Relaxed structures: In2Ga4AlSb7

One point defect at a time was put into In2Ga4AlSb7: Al-on-In antisite; Ga-on-In antisite; H interstitial. The perfect cell has 28 atoms. Its lattice was held, and the atoms relaxed.

In2Ga4AlSb7 (Imm2), relaxed in r2SCAN:
{"group": "Imm2", "cell": {"a": 4.426, "b": 31.052, "c": 6.246}, "sites": [["Al", "2a", 0, 0, 0.9979], ["Ga", "4d", 0, 0.1377, 0.0001], ["Ga", "4d", 0, 0.4307, 0.9977], ["In", "4d", 0, 0.2883, 0.0018], ["Sb", "2b", 0, 0.5, 0.7447], ["Sb", "4d", 0, 0.0695, 0.7412], ["Sb", "4d", 0, 0.2098, 0.7734], ["Sb", "4d", 0, 0.3626, 0.7396]]}

In2Ga4AlSb7 (Imm2), relaxed in PBEsol:
{"group": "Imm2", "cell": {"a": 4.41, "b": 30.914, "c": 6.22}, "sites": [["Al", "2b", 0, 0.5, 0.0017], ["Ga", "4d", 0, 0.0693, 0.0017], ["Ga", "4d", 0, 0.3623, 0.9997], ["In", "4d", 0, 0.2117, 0.9991], ["Sb", "2a", 0, 0, 0.2551], ["Sb", "4d", 0, 0.1374, 0.2603], ["Sb", "4d", 0, 0.2901, 0.2267], ["Sb", "4d", 0, 0.4304, 0.2591]]}

A neutral Al-on-In antisite in In2Ga4AlSb7 (Imm2), 28-atom cell, relaxed in r2SCAN:
28
Lattice="4.4263 0 -6.2459 4.4263 0 6.2459 -2.2131 -15.5259 -3.1229" pbc="T T T"
Sb 2.212 -4.275 -4.753
Sb 2.212 -13.373 -4.733
Sb 2.212 -9.014 -4.548
Ga 2.213 -11.248 -3.12
In 2.213 -6.581 -3.114
Al 6.64 -6.571 -3.102
Ga 2.213 -2.16 -3.136
Sb 4.425 -15.523 -1.588
Sb 0.005 -11.248 -1.614
Sb 4.421 -11.234 -1.616
Sb 4.421 -2.184 -1.605
Sb -0.083 -6.515 -1.5
Sb 4.51 -6.517 -1.503
Ga 0.001 -13.384 -0.011
Ga 4.425 -13.361 -0.012
In 0.007 -8.918 0.009
In 4.419 -8.912 0.009
Ga 0.003 -4.312 -0.001
Ga 4.423 -4.321 -0.002
Al 4.425 -0.014 -0.01
Sb 2.215 -13.327 1.522
Sb 2.214 -4.391 1.535
Sb 2.214 -0.034 1.542
Sb 2.214 -8.877 1.747
Al 2.214 -15.512 3.113
Ga 2.214 -11.175 3.124
Ga 2.214 -2.217 3.11
Sb 4.432 -2.168 4.644

A neutral Al-on-In antisite in In2Ga4AlSb7 (Imm2), 28-atom cell, relaxed in PBEsol:
28
Lattice="4.4099 0 -6.2197 4.4099 0 6.2197 -2.2049 -15.4572 -3.1099" pbc="T T T"
Sb 2.204 -13.312 -4.715
Sb 2.204 -4.257 -4.734
Sb 2.204 -8.972 -4.531
Ga 2.204 -11.198 -3.106
Ga 6.615 -11.126 -3.108
In 2.204 -6.552 -3.102
Al 6.616 -6.543 -3.093
Ga 2.204 -2.151 -3.121
Sb 4.409 -15.454 -1.58
Sb 0.004 -11.198 -1.607
Sb 4.406 -11.184 -1.61
Sb 4.405 -2.176 -1.6
Sb -0.081 -6.487 -1.493
Sb 4.491 -6.489 -1.496
Ga 0.001 -13.325 -0.008
Ga 4.409 -13.301 -0.009
In 0.007 -8.878 0.006
In 4.402 -8.872 0.006
Ga 0.004 -4.292 0.001
Ga 4.406 -4.301 0
Al 4.409 -0.014 -0.008
Sb 2.206 -13.266 1.514
Sb 2.206 -4.369 1.527
Sb 2.206 -0.035 1.538
Sb 2.205 -8.841 1.736
Al 2.206 -15.443 3.102
Ga 2.206 -2.208 3.1
Sb 4.415 -2.159 4.623

A neutral Ga-on-In antisite in In2Ga4AlSb7 (Imm2), 28-atom cell, relaxed in r2SCAN:
28
Lattice="4.4263 0 -6.2459 4.4263 0 6.2459 -2.2131 -15.5259 -3.1229" pbc="T T T"
In 4.431 -8.915 -6.236
Sb 2.212 -4.275 -4.754
Sb 2.212 -13.374 -4.731
Sb 2.212 -9.015 -4.546
Ga 2.213 -11.249 -3.118
Ga 6.64 -11.163 -3.121
In 2.213 -6.581 -3.116
Ga 6.64 -6.565 -3.102
Ga 2.213 -2.16 -3.136
Sb 4.425 -15.522 -1.587
Sb 0.005 -11.248 -1.612
Sb 4.422 -11.233 -1.614
Sb 4.42 -2.187 -1.604
Sb -0.089 -6.517 -1.508
Sb 4.515 -6.519 -1.511
Ga 0.001 -13.386 -0.01
Ga 4.425 -13.36 -0.011
In 4.422 -8.908 0.01
Ga 0 -4.318 -0.003
Ga 4.426 -4.328 -0.004
Al 4.425 -0.015 -0.009
Sb 2.215 -13.322 1.522
Sb 2.214 -4.401 1.535
Sb 2.214 -0.037 1.543
Sb 2.214 -8.861 1.746
Al 2.214 -15.51 3.113
Ga 2.213 -2.223 3.111
Sb 4.432 -2.169 4.645

A neutral Ga-on-In antisite in In2Ga4AlSb7 (Imm2), 28-atom cell, relaxed in PBEsol:
28
Lattice="4.4099 0 -6.2197 4.4099 0 6.2197 -2.2049 -15.4572 -3.1099" pbc="T T T"
Sb 2.204 -13.313 -4.713
Sb 2.204 -4.257 -4.733
Sb 2.205 -8.973 -4.527
Ga 2.204 -11.199 -3.104
In 2.204 -6.551 -3.104
Ga 6.616 -6.536 -3.096
Ga 2.204 -2.15 -3.119
Sb 4.409 -15.454 -1.579
Sb 0.004 -11.199 -1.604
Sb 4.406 -11.183 -1.607
Sb 4.404 -2.179 -1.598
Sb -0.089 -6.489 -1.501
Sb 4.499 -6.491 -1.504
Ga 0.001 -13.328 -0.007
Ga 4.408 -13.302 -0.008
In 0.006 -8.876 0.004
In 4.404 -8.869 0.004
Ga 0.002 -4.298 -0.001
Ga 4.408 -4.308 -0.001
Al 4.408 -0.015 -0.006
Sb 2.206 -13.26 1.515
Sb 2.206 -4.381 1.528
Sb 2.205 -0.039 1.539
Sb 2.206 -8.823 1.738
Al 2.207 -15.44 3.102
Ga 2.206 -11.114 3.111
Ga 2.205 -2.215 3.101
Sb 4.415 -2.16 4.624

A neutral H interstitial in In2Ga4AlSb7 (Imm2), 28-atom cell, relaxed in r2SCAN:
29
Lattice="4.4263 0 -6.2459 4.4263 0 6.2459 -2.2131 -15.5259 -3.1229" pbc="T T T"
In 4.429 -9.008 -6.199
Ga 4.426 -4.344 -6.228
Al 4.425 -0.023 -6.237
Sb 2.216 -13.318 -4.758
Sb 2.28 -4.337 -4.655
Sb 2.222 -9.026 -4.504
Ga 2.138 -2.161 -3.169
Al 2.217 -15.403 -3.124
Ga 6.636 -11.299 -3.081
Ga 2.219 -11.245 -3.101
In 6.618 -6.659 -3.033
In 2.234 -6.636 -3.034
Sb 4.425 -1.753 -1.883
Sb 0.009 -11.287 -1.612
Sb 4.42 -11.337 -1.607
Sb 0.001 -6.576 -1.379
Sb 4.425 -6.686 -1.324
H 4.425 -3.306 -0.827
Ga 0.013 -13.391 0
Ga 4.415 -13.422 0.01
In 4.421 -9.101 0.08
Ga 4.427 -4.611 0.272
Sb 2.212 -13.401 1.531
Sb 2.229 -0.002 1.518
Sb 6.625 -0.017 1.521
Sb 2.147 -4.345 1.595
Sb 2.202 -9.069 1.754
Ga 2.285 -2.155 3.074
Sb 4.424 -2.197 4.679

A neutral H interstitial in In2Ga4AlSb7 (Imm2), 28-atom cell, relaxed in PBEsol:
29
Lattice="4.4099 0 -6.2197 4.4099 0 6.2197 -2.2049 -15.4572 -3.1099" pbc="T T T"
In 4.413 -8.973 -6.177
Ga 4.41 -4.328 -6.209
Al 4.408 -0.019 -6.206
Sb 2.209 -13.261 -4.741
Sb 2.277 -4.32 -4.636
Sb 2.214 -8.989 -4.492
Ga 2.123 -2.155 -3.152
Al 2.21 -15.329 -3.094
Ga 2.211 -11.199 -3.087
Ga 6.611 -11.247 -3.065
In 2.221 -6.612 -3.029
In 6.596 -6.633 -3.026
Sb 4.409 -1.736 -1.877
Sb 4.403 -11.286 -1.601
Sb 0.009 -11.238 -1.608
Sb 0.001 -6.554 -1.377
Sb 4.407 -6.655 -1.328
H 4.41 -3.283 -0.837
Ga 4.398 -13.36 0.017
Ga 0.014 -13.33 0.005
In 4.404 -9.059 0.076
Ga 4.411 -4.597 0.281
Sb 2.203 -13.338 1.526
Sb 2.216 0 1.519
Sb 6.606 -0.015 1.524
Sb 2.134 -4.327 1.588
Sb 2.194 -9.028 1.742
Ga 2.283 -2.148 3.063
Sb 4.407 -2.186 4.664
